Computed properties of Zn4Sn2TeSe5 (C2/m)

Zn4Sn2TeSe5 was built from Ca2SnTe3 (P-3m1) by replacing 83.3% of the Te by Se in an ordered pattern, then replacing Ca by Zn.

How was it computed?
The DFT code relaxed the cell in r2SCAN, with the DFT code's soft PAW datasets, plane waves to 500 eV, Gaussian smearing of 0.1 eV. A copy was also relaxed with the hybrid HSE06 and PBEsol.

Computing times, on virtual CPUs of a shared AMD EPYC server
Method | k-points | One run
r2SCAN | 7×5×7 | 1.9 min on 2 CPUs
PBEsol | 7×5×7 | 2.1 min on 1 CPU
r2SCAN (second run) | 7×5×7 | 2 min on 4 CPUs
HSE06 | 7×5×7 | 1.8 min on 16 CPUs
One run is the wall time to compute the 12-atom cell from scratch, at fixed geometry with those k-points, plus any analysis of its bands, orbitals and charges, which differs between methods.

A machine-learned potential finds that this structure, once disturbed, distorts and gains at least 88 meV per atom. HSE06 tends to make a metal's bands too wide and its moments too large, so a GGA is often nearer to measurement. The density of states is a broadened average over interpolated bands, and can be 20% or more from the value at the Fermi level itself.

Where are the atoms?
The crystal is monoclinic (C2/m). Its primitive cell in extended XYZ format, in Å:
12
Lattice="-3.9696 0 0 0 6.8701 0.0044 1.9848 -3.4413 -9.8009" pbc="T T T"
Zn -1.985 -1.284 -6.498
Zn 0 2.395 -6.412
Zn 0 4.469 -3.382
Zn -1.985 1.278 -3.3
Sn 0 6.823 -0.031
Sn 0 0.041 -9.763
Se -1.985 3.432 -4.897
Se -1.985 5.699 -1.811
Se 0 2.324 -1.928
Se 0 -2.33 -7.871
Se -1.985 1.165 -7.983
Te 0 -0.003 -4.899

What does the calculation predict?
Property | Method and value
Formation energy (eV/atom) | r2SCAN gives −0.429, HSE06 gives −0.438, PBEsol gives −0.379
Volume per atom (Å³) | r2SCAN gives 22.27, HSE06 gives 22.41, PBEsol gives 21.50
Bulk modulus (GPa) | PBEsol gives 67
Density of states within 0.4 eV of E_F (states/eV per atom) | r2SCAN gives 0.13, HSE06 gives 0.09, PBEsol gives 0.16

It has no band gap in r2SCAN. It has none in HSE06 either. The machine-learned potential MACE-MPA-0 disagrees on the bulk modulus, giving 36 GPa.

What is known of its stability?
At 0 K, r2SCAN finds it unstable, with imaginary vibration at the zone centre (down to 36i cm⁻¹), though PBEsol finds no imaginary vibration at the zone centre.